Monoclinic Sn5Ge3Si2 from first principles

The starting structure is that of Ge (Fd-3m), with 1/2 of the Ge replaced by Sn and 1/5 of the Ge replaced by Si in one ordered arrangement.

How was it computed?
VASP relaxed the cell in PBE, with PBE PAW potentials (Si, Ge_d, Sn_d), a 500 eV cutoff, Gaussian smearing of 0.02 eV. That geometry also served for the hybrid HSE06 (VASP). A copy was also relaxed with the machine-learned potential PET-OMat-S.

Computing times, on virtual CPUs of a shared server
Method | k-points | One run
PBE (VASP) | 6×6×6 | 2.6 min on 8 CPUs
HSE06 (VASP) | 3×3×3 | 3.6 min on 6 CPUs
PET-OMat-S | n/a | under 1 s on 1 CPU
One run is the wall time to compute the 10-atom cell from scratch, at fixed geometry with those k-points, plus any analysis of its bands, orbitals and charges, which differs between methods.

What does the calculation predict?
Property | PBE | HSE06 | PET-OMat-S
Band gap (eV) | 0.00 | 0.16 | n/a
Formation energy (eV/atom) | 0.078 | n/a | 0.079
Volume per atom (Å³) | 29.07 | n/a | 29.13
Bulk modulus (GPa) | n/a | n/a | 46

It has no band gap in PBE. The tight-binding model GFN1-xTB disagrees on the bulk modulus, giving 67 GPa.

What is known of its stability?
At 0 K, PET-OMat-S finds no imaginary vibration in a supercell of 80 atoms. In PBE it is unstable against its elements.

Where are the atoms?
The crystal is monoclinic (Cm). Its primitive cell in POSCAR format:
Sn5Ge3Si2
1.0
1.2635 -4.1711 0
6.2555 4.1718 0.0007
1.2645 2.6599 9.2699
Si Ge Sn
2 3 5
Direct
0.8019 0.4094 0.1943
0.5998 0.805 0.3946
0.9938 0.9835 0.0042
0.3973 0.2033 0.5913
0.8086 0.6475 0.9698
0.603 0.057 0.1491
0.4005 0.4603 0.3406
0.1963 0.8529 0.5398
0.9905 0.2313 0.7497
0.2082 0.5998 0.8166